Crystal record: CdHfN2 (P3m1)

CdHfN2 was derived from ZnHfN2 (P3m1) by replacing Zn by Cd.

Method
Our DFT code relaxed the cell in r2SCAN, with our DFT code's soft PAW datasets, plane waves to 500 eV, Gaussian smearing of 0.1 eV. That geometry also served for LDA+SOC (VASP). A copy was also relaxed with the hybrid HSE06 (our DFT code) and PBEsol (our DFT code).

Computing times, on virtual CPUs of a shared AMD EPYC server
Method | k-points | One run
r2SCAN (our DFT code) | 14×14×8 | 91 s on 1 CPU
PBEsol (our DFT code) | 14×14×8 | 47 s on 1 CPU
LDA+SOC (VASP) | 14×14×8 | not given
SCAN+rVV10 (VASP) | 14×14×8 | not given
r2SCAN+rVV10 (our DFT code) | 14×14×8 | 94 s on 1 CPU
HISS (our DFT code) | 13×13×8 | 50 s on 8 CPUs
HSE06 (our DFT code) | 13×13×8 | 55 s on 8 CPUs
RPA@r2SCAN (VASP) | n/a | not given
One run is the wall time to compute the 4-atom cell from scratch, at fixed geometry with those k-points, plus any analysis of its bands, orbitals and charges, which differs between methods. The RPA's time for a cell covers about twenty starts of its program, on the primitive cell and several k-meshes, which count as one run.

Structure
The crystal is trigonal (P3m1). Its primitive cell in JSON:
{"lattice_angstrom": [[3.311, 0.0, 0.0], [-1.6555, 2.8674, 0.0], [0.0, 0.0, 5.7455]], "species": ["N", "N", "Cd", "Hf"], "fractional": [[0.0, 0.0, 0.616], [0.6667, 0.3333, 0.2268], [0.0, 0.0, 0.9884], [0.3333, 0.6667, 0.4485]]}

Hf has 6 N at 2.14 to 2.30 Å; Cd has 4 N at 2.14 to 2.35 Å.

Stability
At 0 K, r2SCAN finds no imaginary vibration at the zone centre. The RPA's numerical error is about 5 meV per atom in a crystal with a clear gap and 15 in one without, or at times three times that, so it doesn't resolve smaller differences. In RPA@r2SCAN (VASP), at the r2SCAN geometry, this crystal's formation energy from the elements is −0.873 eV/atom.

Properties
Property | r2SCAN | HSE06 | PBEsol | LDA+SOC
Band gap (eV) | 1.45 | 2.20 | 1.11 | 1.07
Formation energy (eV/atom) | −0.966 | −0.825 | −0.850 | n/a
Volume per atom (Å³) | 13.64 | 13.61 | 13.42 | n/a
Bulk modulus (GPa) | n/a | n/a | 181 | n/a
Harmonic-mean electron mass (m_e) | 0.228 | 0.250 | 0.205 | 0.212
Harmonic-mean hole mass (m_e) | 0.39 | 0.40 | 0.35 | 0.35
Shear modulus (GPa) | n/a | n/a | 62 | n/a
Debye temperature from elasticity (K) | n/a | n/a | 353 | n/a

In r2SCAN the gap is direct; the valence edge is mainly N p; the conduction edge is mainly Cd s and N s. The hybrid HISS in our DFT code disagrees on the band gap, giving 2.95 eV.